Relaxed structures: SrCu3O4

One point defect at a time was put into SrCu3O4: Cu vacancy (site 1 of 2); Cu-on-Sr antisite; Ar interstitial. The perfect cell has 32 atoms. Its lattice was held, and the atoms relaxed.

A neutral Cu vacancy (site 1 of 2) in SrCu3O4 (P4/mmm), 32-atom cell, spin-polarized, relaxed in r2SCAN:
{"group": "I4/mmm", "cell": {"a": 7.719, "c": 14.247}, "sites": [["Cu", "2a", 0, 0, 0], ["Cu", "4e", 0, 0, 0.2475], ["Cu", "8f", 0.25, 0.25, 0.25], ["Cu", "8h", 0.2379, 0.2379, 0.5], ["O", "8i", 0, 0.2367, 0], ["O", "8j", 0, 0.2749, 0.5], ["O", "16n", 0, 0.2457, 0.2473], ["Sr", "8g", 0, 0.5, 0.1248]]}

A neutral Cu vacancy (site 1 of 2) in SrCu3O4 (P4/mmm), 32-atom cell, spin-polarized, relaxed in PBEsol (doubtful):
{"group": "I4/mmm", "cell": {"a": 7.7, "c": 14.17}, "sites": [["Cu", "2a", 0, 0, 0], ["Cu", "4e", 0, 0, 0.2463], ["Cu", "8f", 0.25, 0.25, 0.25], ["Cu", "8h", 0.2375, 0.2375, 0.5], ["O", "8i", 0, 0.2375, 0], ["O", "8j", 0, 0.2793, 0.5], ["O", "16n", 0, 0.2431, 0.247], ["Sr", "8g", 0, 0.5, 0.1237]]}

A neutral Cu-on-Sr antisite in SrCu3O4 (P4/mmm), 32-atom cell, spin-polarized, relaxed in r2SCAN:
{"group": "Fmm2", "cell": {"a": 10.917, "b": 14.247, "c": 10.917}, "sites": [["Cu", "4a", 0, 0, 0.9042], ["Cu", "8c", 0, 0.1229, 0.2481], ["Cu", "8c", 0, 0.1248, 0.7449], ["Cu", "16e", 0.246, 0.1183, 0.003], ["Cu", "16e", 0.2471, 0.1213, 0.7522], ["O", "16e", 0.1189, 0.1073, 0.8784], ["O", "16e", 0.1259, 0.1239, 0.6245], ["O", "16e", 0.1287, 0.1227, 0.3754], ["O", "16e", 0.13, 0.1382, 0.1317], ["Sr", "4a", 0, 0, 0.497], ["Sr", "8c", 0, 0.2458, 0.0012]]}

A neutral Cu-on-Sr antisite in SrCu3O4 (P4/mmm), 32-atom cell, spin-polarized, relaxed in PBEsol (doubtful):
{"group": "Fmm2", "cell": {"a": 10.89, "b": 14.17, "c": 10.89}, "sites": [["Cu", "4a", 0, 0, 0.9029], ["Cu", "8c", 0, 0.121, 0.2488], ["Cu", "8c", 0, 0.1247, 0.7442], ["Cu", "16e", 0.2453, 0.1166, 0.0029], ["Cu", "16e", 0.2471, 0.125, 0.7527], ["O", "16e", 0.122, 0.1084, 0.8759], ["O", "16e", 0.1281, 0.1254, 0.6253], ["O", "16e", 0.1294, 0.1243, 0.3748], ["O", "16e", 0.1304, 0.1364, 0.1334], ["Sr", "4a", 0, 0, 0.4989], ["Sr", "8c", 0, 0.2439, 0.001]]}

A neutral Ar interstitial in SrCu3O4 (P4/mmm), 32-atom cell, spin-polarized, relaxed in r2SCAN:
{"group": "Fmm2", "cell": {"a": 10.917, "b": 14.247, "c": 10.917}, "sites": [["Ar", "4a", 0, 0, 0.4911], ["Cu", "8c", 0, 0.111, 0.9963], ["Cu", "8c", 0, 0.1319, 0.7467], ["Cu", "8c", 0, 0.1335, 0.2464], ["Cu", "8c", 0, 0.1742, 0.4972], ["Cu", "16e", 0.2498, 0.1328, 0.4961], ["O", "16e", 0.1238, 0.1501, 0.3727], ["O", "16e", 0.1241, 0.147, 0.6207], ["O", "16e", 0.1247, 0.1164, 0.1211], ["O", "16e", 0.1249, 0.1157, 0.8717], ["Sr", "8b", 0.25, 0.25, 0.2455], ["Sr", "8d", 0.2492, 0, 0.7451]]}

A neutral Ar interstitial in SrCu3O4 (P4/mmm), 32-atom cell, spin-polarized, relaxed in PBEsol (doubtful):
{"group": "Fmm2", "cell": {"a": 10.89, "b": 14.17, "c": 10.89}, "sites": [["Ar", "4a", 0, 0, 0.4436], ["Cu", "8c", 0, 0.1114, 0.9979], ["Cu", "8c", 0, 0.1299, 0.7498], ["Cu", "8c", 0, 0.1438, 0.249], ["Cu", "8c", 0, 0.1711, 0.5044], ["Cu", "16e", 0.2493, 0.1358, 0.9955], ["O", "16e", 0.1213, 0.1643, 0.3794], ["O", "16e", 0.1226, 0.1195, 0.1218], ["O", "16e", 0.1237, 0.1382, 0.6221], ["O", "16e", 0.1238, 0.1123, 0.8747], ["Sr", "8b", 0.25, 0.25, 0.2413], ["Sr", "8d", 0.2422, 0, 0.7362]]}
